Relaxed structures: Rh2Cu

Films of Rh2Cu with (101) faces were cut to different thicknesses. Each has the bulk's composition, and bare surfaces. The in-plane lattice was held at the bulk's, and all atoms relaxed.

The (101) surface of Rh2Cu (I4/mcm), 3.7 Å film, spin-polarized, relaxed in PBE (Quantum ESPRESSO):
6
Lattice="4.8393 0 0 -1.087 4.7156 0 0 0 15.5651" pbc="T T F"
Cu 4.323 0.263 6.254
Rh 2.766 2.387 6.992
Rh 1.147 4.501 7.674
Rh 0.431 1.944 7.891
Rh 3.652 4.058 8.573
Cu 3.182 1.467 9.311

The (101) surface of Rh2Cu (I4/mcm), 5.5 Å film, spin-polarized, relaxed in PBE (Quantum ESPRESSO):
9
Lattice="4.8393 0 0 -1.087 4.7156 0 0 0 17.3901" pbc="T T F"
Cu 3.762 1.003 6.412
Rh 2.687 3.265 7.087
Rh 0.212 4.562 7.182
Rh 0.571 2.165 8.015
Cu 3.011 1.048 8.695
Rh 3.56 3.638 9.375
Rh 1.137 3.826 10.208
Rh 0.405 1.231 10.303
Cu 2.798 1.771 10.978

The (101) surface of Rh2Cu (I4/mcm), 7.3 Å film, spin-polarized, relaxed in PBE (Quantum ESPRESSO):
12
Lattice="4.8393 0 0 -1.087 4.7156 0 0 0 19.2151" pbc="T T F"
Cu 0.093 2.191 6.384
Rh 2.505 3.53 6.906
Rh 0.06 4.549 7.409
Cu 3.413 1.149 7.982
Rh 1.055 2.216 8.719
Rh 3.339 3.514 9.29
Rh 0.905 4.661 9.925
Rh 4.275 1.243 10.496
Cu 1.918 2.311 11.233
Rh -0.656 3.627 11.806
Rh 1.739 4.645 12.309
Cu 0.399 1.268 12.831

The (101) surface of Rh2Cu (I4/mcm), 9.1 Å film, spin-polarized, relaxed in PBE (Quantum ESPRESSO):
15
Lattice="4.8393 0 0 -1.087 4.7156 0 0 0 21.0401" pbc="T T F"
Cu 4.013 1.766 6.353
Rh 2.272 3.761 6.869
Rh -0.165 4.596 7.36
Rh 0.638 2.279 8.32
Cu 3.015 1.107 8.436
Rh 3.214 3.635 9.22
Rh 0.669 4.149 10.333
Cu 1.918 1.906 10.52
Rh 4.384 1.193 10.707
Rh 3.312 3.557 11.82
Cu 0.893 2.796 12.605
Rh 2.568 0.742 12.72
Rh 0.168 0.48 13.68
Rh 3.646 2.668 14.171
Cu 1.311 3.916 14.687
